Relaxed structures: Y6Co2Zn

In Y6Co2Zn, one Y atom in 24 (13-fold site) was replaced by Dy, Hf or Ta. All runs used one cell of 36 atoms, in which the atoms and the lattice relaxed.

Y6Co2Zn (Immm), relaxed in HSE12:
{"group": "Immm", "cell": {"a": 9.182, "b": 9.742, "c": 9.858}, "sites": [["Co", "4g", 0, 0.1568, 0], ["Co", "4i", 0, 0, 0.3893], ["Y", "8l", 0, 0.3076, 0.2345], ["Y", "8m", 0.1841, 0, 0.1769], ["Y", "8n", 0.216, 0.1798, 0.5], ["Zn", "2b", 0, 0.5, 0.5], ["Zn", "2d", 0, 0.5, 0]]}

Hf substituting for Y (13-fold site) in Y6Co2Zn (Immm), 1 in 24, relaxed in r2SCAN:
36
Lattice="-9.2971 0 0 0 -9.5445 -0.0294 0 0.0307 9.766" pbc="T T T"
Zn -4.649 -9.494 -0.023
Y -6.683 -6.506 0.018
Y -2.614 -6.506 0.018
Co 0 -1.508 -0.005
Co 0 -7.879 0.078
Zn 0 -4.949 0.091
Co -4.649 -4.746 1.089
Y -7.56 0.002 1.673
Y -1.737 0.002 1.673
Hf 0 -6.774 2.268
Y 0 -3.006 2.305
Y -4.649 -1.879 2.537
Y -4.649 -7.703 2.581
Y -6.424 -4.789 3.157
Y -2.873 -4.789 3.157
Co 0 -9.221 3.694
Y -7.27 -7.764 4.822
Y -2.027 -7.764 4.822
Zn 0 -4.835 4.824
Co -4.649 -6.215 4.855
Co -4.649 -3.153 4.879
Y -7.261 -1.673 4.88
Y -2.036 -1.673 4.88
Zn -4.649 -0.061 4.897
Co 0 -9.493 5.89
Y -6.375 -4.744 6.572
Y -2.923 -4.744 6.572
Y -4.649 -7.677 7.15
Y -4.649 -1.848 7.238
Y 0 -6.627 7.453
Y 0 -2.965 7.456
Y -7.564 0.006 8.037
Y -1.733 0.006 8.037
Co -4.649 -4.693 8.674
Y -6.73 -3.051 9.755
Y -2.567 -3.051 9.755

Hf substituting for Y (13-fold site) in Y6Co2Zn (Immm), 1 in 24, relaxed in PBEsol:
36
Lattice="-9.1753 0 0 0 -9.3365 -0.0292 0 0.0302 9.6808" pbc="T T T"
Zn -4.588 -9.291 -0.025
Y -6.607 -6.369 0.015
Y -2.568 -6.369 0.015
Co 0 -1.493 -0.002
Co 0 -7.7 0.067
Zn 0 -4.82 0.079
Co -4.588 -4.666 1.097
Y -7.456 0.003 1.675
Y -1.719 0.003 1.675
Hf 0 -6.602 2.277
Y 0 -2.923 2.293
Y -4.588 -7.525 2.528
Y -4.588 -1.836 2.508
Y -6.346 -4.681 3.122
Y -2.829 -4.681 3.122
Co 0 -9.006 3.661
Y -7.161 -7.596 4.784
Y -2.014 -7.596 4.784
Co -4.588 -6.11 4.815
Zn 0 -4.734 4.773
Co -4.588 -3.071 4.833
Y -7.156 -1.648 4.84
Y -2.019 -1.648 4.84
Zn -4.588 -0.046 4.847
Co 0 -0.006 5.896
Y -6.299 -4.648 6.518
Y -2.876 -4.648 6.518
Y -4.588 -7.511 7.106
Y -4.588 -1.81 7.179
Y 0 -6.48 7.373
Y 0 -2.886 7.365
Y -7.459 0.012 7.968
Y -1.716 0.012 7.968
Co -4.588 -4.583 8.578
Y -6.646 -2.974 9.667
Y -2.529 -2.974 9.667

Hf substituting for Y (13-fold site) in Y6Co2Zn (Immm), 1 in 24, relaxed in HSE06:
36
Lattice="-9.2205 0 0 0 -9.6369 -0.0088 0 0.0098 9.7993" pbc="T T T"
Zn -4.61 -9.598 -0.004
Y -6.598 -6.571 0.033
Y -2.622 -6.571 0.033
Y -6.64 -3.093 -0.001
Y -2.58 -3.093 -0.001
Co 0 -1.521 0.003
Co 0 -7.973 0.092
Zn 0 -4.903 0.067
Co -4.61 -4.782 1.092
Y -7.524 -9.608 1.702
Y -1.696 -9.608 1.702
Hf 0 -6.774 2.18
Y 0 -3.006 2.323
Y -4.61 -7.779 2.641
Y -4.61 -1.885 2.559
Y -6.352 -4.862 3.158
Y -2.869 -4.862 3.158
Co 0 -9.576 3.804
Y -7.286 -7.844 4.841
Y -1.934 -7.844 4.841
Zn 0 -4.911 4.848
Co -4.61 -6.29 4.882
Co -4.61 -3.221 4.902
Y -7.208 -1.719 4.891
Y -2.013 -1.719 4.891
Zn -4.61 -0.045 4.911
Co 0 -9.621 5.998
Y -6.309 -4.808 6.629
Y -2.911 -4.808 6.629
Y -4.61 -7.759 7.15
Y -4.61 -1.868 7.24
Y 0 -6.687 7.528
Y 0 -2.983 7.492
Y -7.504 -0.005 8.054
Y -1.717 -0.005 8.054
Co -4.61 -4.759 8.702

Hf substituting for Y (13-fold site) in Y6Co2Zn (Immm), 1 in 24, relaxed in HSE12:
36
Lattice="-9.1916 0 0 0 -9.6706 -0.0081 0 0.0093 9.8043" pbc="T T T"
Zn -4.596 -9.633 -0.006
Y -6.563 -6.604 0.032
Y -2.629 -6.604 0.032
Y -6.63 -3.113 -0.001
Y -2.562 -3.113 -0.001
Co 0 -1.543 0.006
Co 0 -8.043 0.089
Zn 0 -4.878 0.068
Co -4.596 -4.796 1.088
Y -7.507 -9.636 1.701
Y -1.685 -9.636 1.701
Hf 0 -6.789 2.14
Y 0 -3.03 2.361
Y -4.596 -1.864 2.523
Y -4.596 -7.806 2.666
Y -6.326 -4.881 3.155
Y -2.865 -4.881 3.155
Co 0 -9.649 3.821
Y -7.292 -7.857 4.842
Y -1.899 -7.857 4.842
Co -4.596 -6.28 4.883
Zn 0 -4.933 4.863
Co -4.596 -3.23 4.902
Y -7.173 -1.717 4.893
Y -2.019 -1.717 4.893
Zn -4.596 -0.048 4.915
Co 0 -0.01 6.012
Y -6.287 -4.822 6.638
Y -2.905 -4.822 6.638
Y -4.596 -7.785 7.131
Y -4.596 -1.856 7.27
Y 0 -3.005 7.464
Y 0 -6.709 7.57
Y -7.482 -0.008 8.057
Y -1.71 -0.008 8.057
Co -4.596 -4.779 8.713

Ta substituting for Y (13-fold site) in Y6Co2Zn (Immm), 1 in 24, relaxed in r2SCAN:
36
Lattice="-9.3095 0 0 0 -9.5034 -0.041 0 0.0427 9.7432" pbc="T T T"
Zn -4.655 -9.417 -0.03
Y -6.683 -6.503 0.027
Y -2.626 -6.503 0.027
Co 0 -1.498 -0.007
Co 0 -7.823 0.131
Zn 0 -4.993 0.159
Co -4.655 -4.741 1.103
Y -7.553 0.003 1.649
Y -1.757 0.003 1.649
Ta 0 -6.822 2.252
Y 0 -3.006 2.308
Y -4.655 -1.89 2.514
Y -4.655 -7.67 2.603
Y -6.472 -4.777 3.13
Y -2.838 -4.777 3.13
Co 0 -8.988 3.586
Y -7.296 -7.689 4.789
Y -2.013 -7.689 4.789
Co -4.655 -6.092 4.822
Zn 0 -4.839 4.805
Co -4.655 -3.106 4.867
Y -7.266 -1.654 4.874
Y -2.044 -1.654 4.874
Zn -4.655 -0.109 4.889
Co 0 -9.425 5.793
Y -6.379 -4.722 6.562
Y -2.93 -4.722 6.562
Y -4.655 -7.643 7.099
Y -4.655 -1.836 7.253
Y 0 -2.99 7.429
Y 0 -6.6 7.462
Y -7.581 0.007 7.989
Y -1.728 0.007 7.989
Co -4.655 -4.638 8.673
Y -6.764 -3.04 9.722
Y -2.545 -3.04 9.722

Ta substituting for Y (13-fold site) in Y6Co2Zn (Immm), 1 in 24, relaxed in PBEsol:
36
Lattice="-9.1845 0 0 0 -9.3064 -0.0383 0 0.0393 9.656" pbc="T T T"
Zn -4.592 -9.235 -0.03
Y -6.609 -6.366 0.028
Y -2.576 -6.366 0.028
Co 0 -1.473 -0.004
Co 0 -7.649 0.117
Zn 0 -4.864 0.14
Co -4.592 -4.674 1.107
Y -7.449 0.005 1.658
Y -1.735 0.005 1.658
Ta 0 -6.649 2.26
Y 0 -2.924 2.291
Y -4.592 -7.501 2.537
Y -4.592 -1.851 2.494
Y -6.393 -4.676 3.096
Y -2.792 -4.676 3.096
Co 0 -8.822 3.576
Zn 0 -4.757 4.737
Y -7.18 -7.535 4.752
Y -2.005 -7.535 4.752
Co -4.592 -6.01 4.785
Co -4.592 -3.042 4.82
Y -7.166 -1.633 4.831
Y -2.019 -1.633 4.831
Zn -4.592 -0.08 4.836
Co 0 -9.271 5.79
Y -6.302 -4.631 6.506
Y -2.883 -4.631 6.506
Y -4.592 -7.487 7.066
Y -4.592 -1.802 7.178
Y 0 -2.91 7.342
Y 0 -6.461 7.374
Y -7.472 0.01 7.924
Y -1.712 0.01 7.924
Co -4.592 -4.538 8.573
Y -6.669 -2.962 9.633
Y -2.515 -2.962 9.633

Ta substituting for Y (13-fold site) in Y6Co2Zn (Immm), 1 in 24, relaxed in HSE06:
36
Lattice="-9.2541 0 0 0 -9.5695 -0.0383 0 0.0401 9.7725" pbc="T T T"
Zn -4.627 -9.501 -0.027
Y -6.622 -6.551 0.029
Y -2.632 -6.551 0.029
Y -6.684 -3.094 -0.011
Y -2.57 -3.094 -0.011
Co 0 -1.497 -0.003
Co 0 -7.885 0.142
Zn 0 -4.997 0.161
Co -4.627 -4.741 1.099
Y -7.51 -9.557 1.615
Y -1.744 -9.557 1.615
Ta 0 -6.862 2.22
Y 0 -3.024 2.314
Y -4.627 -7.74 2.632
Y -4.627 -1.894 2.556
Y -6.398 -4.824 3.134
Y -2.857 -4.824 3.134
Co 0 -9.058 3.541
Y -7.293 -7.746 4.801
Y -1.961 -7.746 4.801
Co -4.627 -6.197 4.841
Zn 0 -4.84 4.838
Co -4.627 -3.133 4.893
Y -7.243 -1.684 4.894
Y -2.011 -1.684 4.894
Zn -4.627 -0.089 4.91
Co 0 -9.453 5.789
Y -6.326 -4.759 6.608
Y -2.928 -4.759 6.608
Y -4.627 -7.704 7.113
Y -4.627 -1.843 7.251
Y 0 -6.655 7.527
Y 0 -3.027 7.49
Y -7.545 -0.005 7.987
Y -1.709 -0.005 7.987
Co -4.627 -4.68 8.684

Ta substituting for Y (13-fold site) in Y6Co2Zn (Immm), 1 in 24, relaxed in HSE12:
36
Lattice="-9.1971 0 0 0 -9.6221 -0.0026 0 0.0037 9.7813" pbc="T T T"
Zn -4.599 -9.564 0.001
Y -6.581 -6.565 0.045
Y -2.616 -6.565 0.045
Co 0 -1.506 0.023
Zn 0 -4.89 0.103
Co 0 -7.937 0.156
Co -4.599 -4.766 1.101
Y -7.52 -9.576 1.713
Y -1.677 -9.576 1.713
Ta 0 -6.771 2.111
Y 0 -3.029 2.365
Y -4.599 -1.875 2.511
Y -4.599 -7.784 2.632
Y -6.356 -4.879 3.142
Y -2.841 -4.879 3.142
Co 0 -9.599 3.841
Y -7.326 -7.795 4.809
Y -1.871 -7.795 4.809
Zn 0 -4.955 4.827
Co -4.599 -6.285 4.851
Co -4.599 -3.206 4.879
Y -7.174 -1.713 4.889
Y -2.023 -1.713 4.889
Zn -4.599 -0.041 4.895
Co 0 -0.019 6.021
Y -6.286 -4.815 6.623
Y -2.911 -4.815 6.623
Y -4.599 -7.755 7.124
Y -4.599 -1.857 7.245
Y 0 -6.676 7.547
Y 0 -3.017 7.454
Y -7.48 -0.002 8.043
Y -1.718 -0.002 8.043
Co -4.599 -4.738 8.705
Y -6.641 -3.088 9.768
Y -2.556 -3.088 9.768
